PdAg2F5 (C2/m)

The starting structure is a calculated one from the Alexandria database (agm003469342).

How was it computed?
Quantum ESPRESSO relaxed the cell in PBEsol, with GBRV 1.5 ultrasoft PBEsol pseudopotentials, cutoffs of 50 Ry for the orbitals and 400 Ry for the density, and Gaussian smearing of 0.1 eV. That geometry also served for the hybrid HSE06 (VASP) and r2SCAN (GPAW). A copy was also relaxed with the machine-learned potential SevenNet-l3i5.

Computing times, on virtual CPUs of a shared AMD EPYC server
Method | k-points | One run
PBEsol (Quantum ESPRESSO) | 8×8×11 | 1.8 min on 16 CPUs
r2SCAN (GPAW) | 8×8×11 | not given
HSE06 (VASP) | 6×6×10 | not given
SevenNet-l3i5 | n/a | under 1 s on 1 CPU
PBEsol+DMFT (w2dynamics) | 8×8×8 | not given
One run is the wall time to compute the 8-atom cell from scratch, at fixed geometry with those k-points, plus any analysis of its bands, orbitals and charges, which differs between methods. HSE06 (VASP) takes its exact exchange from every second k-point along each axis. DMFT's k-points and times are for primitive cells, which can have fewer atoms, and one run covers its bands and all the iterations of its loop.

A machine-learned potential finds that this structure, once disturbed, distorts and gains at least 6 meV per atom. HSE06 tends to make a metal's bands too wide and its moments too large, so a GGA is often nearer to measurement. The density of states is a broadened average over interpolated bands, and can be 20% or more from the value at the Fermi level itself. A review of the runs doubts the density of states from HSE06 (VASP), as the k-mesh, or the interpolation on it, may be too coarse.

Where are the atoms?
The crystal is monoclinic (C2/m). Its primitive cell in POSCAR format:
PdAg2F5
1.0
3.3341 -4.9821 -0.0451
3.3341 4.9821 -0.0451
-2.3767 0 3.4285
F Pd Ag
5 1 2
Direct
0 0 0.5
0.8868 0.6043 0.7728
0.1132 0.3957 0.2272
0.3957 0.1132 0.2272
0.6043 0.8868 0.7728
0 0 0
0.6438 0.3562 0
0.3562 0.6438 0

What does the calculation predict?
Formation energy (eV/atom): PBEsol gives −1.096, SevenNet-l3i5 gives −1.214
Volume per atom (Å³): PBEsol gives 14.10, SevenNet-l3i5 gives 15.23
Bulk modulus (GPa): SevenNet-l3i5 gives 42
Density of states at E_F (states/eV per atom): PBEsol gives 0.18, HSE06 gives 0.03, r2SCAN gives 0.10

It has no band gap in PBEsol, and the states at the Fermi level are mainly Pd d and F p. It has none in HSE06 either. Dynamical mean-field theory (PBEsol+DMFT in w2dynamics; U = 5.2 eV and J = 0.7 eV on Pd d; a static U of 12 eV on F p) describes the paramagnet at 600 K. Such results depend on U and J, and some true Mott insulators stay metals. The paramagnet is a metal whose quasiparticles are damped, so its mass enhancement is rough. It has a mass enhancement of 1.0 and unscreened d moments of up to 1.7 μB.

What is known of its stability?
At 0 K, SevenNet-l3i5 finds it unstable, with imaginary vibration in a supercell of 64 atoms (down to 75i cm⁻¹).